Relaxed structures: AgInS2

Films of AgInS2 with (110) faces were cut to different thicknesses. Each has the bulk's composition, and bare surfaces. The in-plane lattice was held at the bulk's, and all atoms relaxed.

The (110) surface of AgInS2 (I-42d), 4.1 Å film, relaxed in PBEsol (VASP):
8
Lattice="6.9979 0.0006 0 -2.1889 6.6468 0 0 0 15.0879" pbc="T T F"
S 2.184 1.162 6.061
S 4.615 4.163 6.656
In -1.717 6.462 7.099
Ag 2.24 3.169 7.369
Ag 1.145 6.492 7.719
In -0.623 3.139 7.989
S 5.709 0.84 8.432
S 1.09 4.486 9.027

The (110) surface of AgInS2 (I-42d), 6.2 Å film, relaxed in PBEsol (VASP):
12
Lattice="6.9979 0.0006 0 -2.1889 6.6468 0 0 0 17.1388" pbc="T T F"
S 2.321 0.823 6.197
S 4.752 4.169 6.522
In -1.879 6.524 7.042
Ag 2.576 3.058 7.08
S 5.594 0.872 8.501
Ag 2.937 0.407 8.569
In 5.886 3.336 8.569
S 1.138 4.384 8.638
In 2.618 3.067 10.097
Ag -1.883 6.566 10.059
S 4.741 4.153 10.617
S 2.349 0.862 10.942

The (110) surface of AgInS2 (I-42d), 8.2 Å film, relaxed in PBEsol (VASP):
16
Lattice="6.9979 0.0006 0 -2.1889 6.6468 0 0 0 19.1897" pbc="T T F"
S 2.278 0.872 6.082
S 4.768 4.195 6.54
Ag 2.637 3.033 7.076
In -1.81 6.54 7.102
Ag 3.214 0.184 8.264
S 5.709 0.848 8.638
In 5.864 3.332 8.567
S 1.171 4.263 8.629
S 2.21 0.848 10.552
In 2.365 3.332 10.623
S 4.67 4.263 10.561
Ag 6.713 0.185 10.926
Ag -0.862 3.032 12.114
In 1.689 6.54 12.088
S 1.269 4.194 12.65
S 5.776 0.872 13.107
